Computed properties of SrZn3Ag2 (P6/mmm)

This crystal was derived from SrAu3Ag2 (P6/mmm) by replacing Au by Zn.

We optimised the atoms and lattice with plane-wave r2SCAN in our DFT code, keeping the symmetry. For comparison we relaxed it with PBEsol (our DFT code).

Computing times, on virtual CPUs of a shared AMD EPYC server
Method | k-points | One run
r2SCAN (our DFT code) | 8×8×9 | 33 s on 1 CPU
PBEsol (our DFT code) | 8×8×9 | 26 s on 1 CPU
MS2 (VASP) | 8×8×9 | not given
OFR2 (VASP) | 8×8×9 | not given
HSE06 (our DFT code) | 7×7×7 | 44 s on 6 CPUs
One run is the wall time to compute the 6-atom cell from scratch, at fixed geometry with those k-points, plus any analysis of its bands, orbitals and charges, which differs between methods.

The plasma energy is the unscreened one, from the bands' slopes on the Fermi surface, which was sampled on a fine grid of its own, and not on the k-mesh. It is not the plasmon's energy, which is shifted by transitions between bands. Among metals that have been measured, Drude fits to optical data mostly come within 10% of such values for simple and noble metals. They are up to about 40% lower for transition metals and their compounds, and lower still for strongly correlated ones. The mean over directions is a root mean square. The resistivity is only the part that phonons cause in a perfect, ordered crystal, by the Boltzmann equation with harmonic phonons and no thermal expansion. In tests, half of 74 compounds measured 1.1 to 2 times r2SCAN's value, or 1.2 to 2.1 times PBEsol's, in part from their defects. A quarter measured more, carbides often several times as much, and a few about a third less than was computed. The mean over directions is the inverse of the mean conductivity, and is near a polycrystal's value.

data_SrZn3Ag2
_symmetry_space_group_name_H-M 'P6/mmm'
_symmetry_Int_Tables_number 191
_cell_length_a 5.51
_cell_length_b 5.51
_cell_length_c 4.466
_cell_angle_alpha 90
_cell_angle_beta 90
_cell_angle_gamma 120
loop_
_atom_site_label
_atom_site_fract_x
_atom_site_fract_y
_atom_site_fract_z
Sr1 0 0 0
Ag1 0.3333 0.6667 0
Zn1 0 0.5 0.5

Formation energy (eV/atom): r2SCAN gives −0.213, PBEsol gives −0.216
Volume per atom (Å³): r2SCAN gives 19.57, PBEsol gives 19.03
Resistivity from phonons at 300 K (mean over directions), in μΩ cm: r2SCAN gives 14.4, PBEsol gives 13.3
Drude plasma energy (mean over directions), in eV: r2SCAN gives 6.61, PBEsol gives 6.59

It has no band gap in r2SCAN. It has none in HSE06 either.

At 0 K, r2SCAN finds no imaginary vibration in a supercell of 72 atoms.